Ir7GeSi6 (P4/mmm)

This crystal was derived from Co7GeSi6 (P4/mmm; itself made from CoSi by substitution) by replacing Co by Ir.

VASP relaxed the cell in PBEsol, with PBE PAW potentials (Si, Ge_d, Ir), a 500 eV cutoff, Gaussian smearing of 0.1 eV. A copy was also relaxed with the machine-learned potential SevenNet-0.

Computing times, on virtual CPUs of a shared Intel Xeon server
Method | k-points | One run
PBEsol (VASP) | 11×11×2 | 3.8 min on 4 CPUs
r2SCAN (VASP) | 11×11×2 | 10 min on 6 CPUs
SevenNet-0 | n/a | under 1 s on 1 CPU
One run is the wall time to compute the 14-atom cell from scratch, at fixed geometry with those k-points, plus any analysis of its bands, orbitals and charges, which differs between methods.

A machine-learned potential finds that this structure, once disturbed, distorts and gains at least 216 meV per atom. The density of states is a broadened average over interpolated bands, and can be 20% or more from the value at the Fermi level itself.

The crystal is tetragonal, P4/mmm (No. 123), with a = 2.831 Å, c = 23.415 Å. Its sites are Si 2h (1/2, 1/2, 0.1464), 2h (1/2, 1/2, 0.2878), 2h (1/2, 1/2, 0.4294); Ir 2g (0, 0, 0.2176), 2g (0, 0, 0.0849), 2g (0, 0, 0.3591), 1b (0, 0, 1/2); Ge 1c (1/2, 1/2, 0).

At 0 K, SevenNet-0 finds it unstable, with imaginary vibration at the zone centre (down to 52i cm⁻¹).

Property | PBEsol | SevenNet-0
Formation energy (eV/atom) | −0.369 | −0.440
Volume per atom (Å³) | 13.40 | 14.36
Density of states within 0.4 eV of E_F (states/eV per atom) | 0.47 | n/a

It has no band gap in PBEsol.